Relaxed structures: Sc2GaN3

In Sc2GaN3, every Sc atom was replaced by Al or In. Each began in the structure of Sc2GaN3, and the atoms and the lattice relaxed within its symmetry.

Sc2GaN3 (P-3m1), relaxed in LDA (Quantum ESPRESSO):
{"group": "P-3m1", "cell": {"a": 3.099, "c": 7.426}, "sites": [["Ga", "1a", 0, 0, 0], ["N", "1b", 0, 0, 0.5], ["N", "2d", "1/3", "2/3", 0.8426], ["Sc", "2d", "1/3", "2/3", 0.3262]]}

Al2GaN3 (P-3m1), relaxed in LDA (Quantum ESPRESSO):
{"group": "P-3m1", "cell": {"a": 2.882, "c": 7.064}, "sites": [["Al", "2d", "1/3", "2/3", 0.3363], ["Ga", "1a", 0, 0, 0], ["N", "1b", 0, 0, 0.5], ["N", "2d", "1/3", "2/3", 0.8249]]}

In2GaN3 (P-3m1), held on the lattice of Sc2GaN3, relaxed in LDA (Quantum ESPRESSO):
{"group": "P-3m1", "cell": {"a": 3.099, "c": 7.426}, "sites": [["Ga", "1a", 0, 0, 0], ["In", "2d", "1/3", "2/3", 0.3254], ["N", "1b", 0, 0, 0.5], ["N", "2d", "1/3", "2/3", 0.8522]]}
